Relaxed structures: Pd4Ni

One point defect at a time was put into Pd4Ni: Ni vacancy; Ni-on-Pd antisite (next to 3 Ni and 9 Pd). The perfect cell has 35 atoms. Its lattice was held, and the atoms relaxed.

Pd4Ni (R-3m), spin-polarized, relaxed in r2SCAN:
{"group": "R-3m", "cell": {"a": 2.738, "c": 32.989}, "sites": [["Ni", "3a", 0, 0, 0], ["Pd", "6c", 0, 0, 0.2015], ["Pd", "6c", 0, 0, 0.395]]}

Pd4Ni (R-3m), spin-polarized, relaxed in PBEsol:
{"group": "R-3m", "cell": {"a": 2.714, "c": 32.594}, "sites": [["Ni", "3a", 0, 0, 0], ["Pd", "6c", 0, 0, 0.2015], ["Pd", "6c", 0, 0, 0.3954]]}

A neutral Ni vacancy in Pd4Ni (R-3m), 35-atom cell, spin-polarized, relaxed in r2SCAN:
{"group": "R-3", "cell": {"a": 7.244, "c": 32.989}, "sites": [["Ni", "18f", 0.0446, 0.2348, 0.6666], ["Pd", "6c", 0, 0, 0.2012], ["Pd", "6c", 0, 0, 0.3955], ["Pd", "18f", 0.0457, 0.2381, 0.4652], ["Pd", "18f", 0.0461, 0.238, 0.2716], ["Pd", "18f", 0.0474, 0.2367, 0.0602], ["Pd", "18f", 0.0478, 0.2378, 0.8687]]}

A neutral Ni vacancy in Pd4Ni (R-3m), 35-atom cell, spin-polarized, relaxed in PBEsol:
{"group": "R-3", "cell": {"a": 7.182, "c": 32.594}, "sites": [["Ni", "18f", 0.0413, 0.8117, 0.6665], ["Pd", "6c", 0, 0, 0.2011], ["Pd", "6c", 0, 0, 0.3963], ["Pd", "18f", 0.0469, 0.8082, 0.4653], ["Pd", "18f", 0.0469, 0.8087, 0.2711], ["Pd", "18f", 0.0471, 0.8115, 0.0599], ["Pd", "18f", 0.0478, 0.8102, 0.8689]]}

A neutral Ni-on-Pd antisite (next to 3 Ni and 9 Pd) in Pd4Ni (R-3m), 35-atom cell, spin-polarized, relaxed in r2SCAN:
{"group": "R3", "cell": {"a": 7.244, "c": 32.989}, "sites": [["Ni", "3a", 0, 0, 0.1424], ["Ni", "3a", 0, 0, 0.7465], ["Ni", "9b", 0.0457, 0.2274, 0.8088], ["Ni", "9b", 0.1443, 0.7153, 0.1428], ["Pd", "3a", 0, 0, 0.3448], ["Pd", "3a", 0, 0, 0.538], ["Pd", "3a", 0, 0, 0.9414], ["Pd", "9b", 0.0463, 0.2377, 0.2041], ["Pd", "9b", 0.0475, 0.2382, 0.6083], ["Pd", "9b", 0.0484, 0.2382, 0.0113], ["Pd", "9b", 0.0512, 0.2432, 0.4146], ["Pd", "9b", 0.141, 0.7174, 0.748], ["Pd", "9b", 0.1424, 0.7135, 0.9414], ["Pd", "9b", 0.1424, 0.7144, 0.5378], ["Pd", "9b", 0.1447, 0.7141, 0.3453]]}

A neutral Ni-on-Pd antisite (next to 3 Ni and 9 Pd) in Pd4Ni (R-3m), 35-atom cell, spin-polarized, relaxed in PBEsol:
{"group": "R3", "cell": {"a": 7.182, "c": 32.594}, "sites": [["Ni", "3a", 0, 0, 0.1104], ["Ni", "3a", 0, 0, 0.7147], ["Ni", "9b", 0.0488, 0.8118, 0.381], ["Ni", "9b", 0.1523, 0.4399, 0.7154], ["Pd", "3a", 0, 0, 0.3186], ["Pd", "3a", 0, 0, 0.5125], ["Pd", "3a", 0, 0, 0.9157], ["Pd", "9b", 0.047, 0.8091, 0.5824], ["Pd", "9b", 0.0473, 0.8114, 0.1785], ["Pd", "9b", 0.0479, 0.8092, 0.9856], ["Pd", "9b", 0.0506, 0.8084, 0.7762], ["Pd", "9b", 0.1414, 0.4289, 0.3194], ["Pd", "9b", 0.1418, 0.4242, 0.1095], ["Pd", "9b", 0.1427, 0.4285, 0.9155], ["Pd", "9b", 0.1437, 0.4283, 0.5126]]}
